Computed properties of Nb3VMo2Si4 (Amm2)

Nb3VMo2Si4 was built from Ta2MoSi2 (P4/mbm) by replacing Ta by V, then replacing V by Nb, then replacing 25% of the Nb by V in an ordered pattern.

Our DFT code relaxed the cell in r2SCAN, with our DFT code's soft PAW datasets, plane waves to 500 eV, Gaussian smearing of 0.1 eV. A copy was also relaxed with the hybrid HSE06 (our DFT code).

Computing times, on virtual CPUs of a shared AMD EPYC server
Method | k-points | One run
r2SCAN (our DFT code) | 5×5×8 | 1.9 min on 1 CPU
r2SCAN (VASP) | 5×5×8 | not given
r2SCAN-L (VASP) | 5×5×8 | not given
HSE06 (our DFT code) | 5×5×8 | 3.7 min on 4 CPUs
HISS (our DFT code) | 5×5×8 | 2.6 min on 4 CPUs
One run is the wall time to compute the 10-atom cell from scratch, at fixed geometry with those k-points, plus any analysis of its bands, orbitals and charges, which differs between methods.

HSE06 tends to make a metal's bands too wide and its moments too large, so a GGA is often nearer to measurement. The density of states is a broadened average over interpolated bands, and can be 20% or more from the value at the Fermi level itself.

The crystal is orthorhombic (Amm2). Its primitive cell in JSON:
{"lattice_angstrom": [[6.5502, -0.0531, 0.0], [-0.0531, 6.5502, 0.0], [0.0, 0.0, 3.47]], "species": ["Si", "Si", "Si", "Si", "Mo", "Mo", "V", "Nb", "Nb", "Nb"], "fractional": [[0.3601, 0.8601, 0.5], [0.6276, 0.1276, 0.5], [0.1342, 0.3805, 0.5], [0.8805, 0.6342, 0.5], [0.0005, 0.0025, 0.5], [0.5025, 0.5005, 0.5], [0.1685, 0.6685, 0.0], [0.8324, 0.3324, 0.0], [0.3264, 0.1675, 0.0], [0.6675, 0.8264, 0.0]]}

At 0 K, the machine-learned potential PET-MAD-S 1.6 finds no imaginary vibration in a supercell of 80 atoms. Its r2SCAN energy of mixing from Nb2MoSi2 and V2MoSi2 in the P4/mbm structure is +14 meV/atom.

Property | Method and value
Formation energy (eV/atom) | r2SCAN gives −0.547, HSE06 gives −0.598
Volume per atom (Å³) | r2SCAN gives 14.89, HSE06 gives 14.69
Density of states within 0.4 eV of E_F (states/eV per atom) | r2SCAN gives 0.62, HSE06 gives 0.46

It has no band gap in r2SCAN, and the states at the Fermi level are mainly Mo d, Nb d and V d. It has none in HSE06 or HISS either.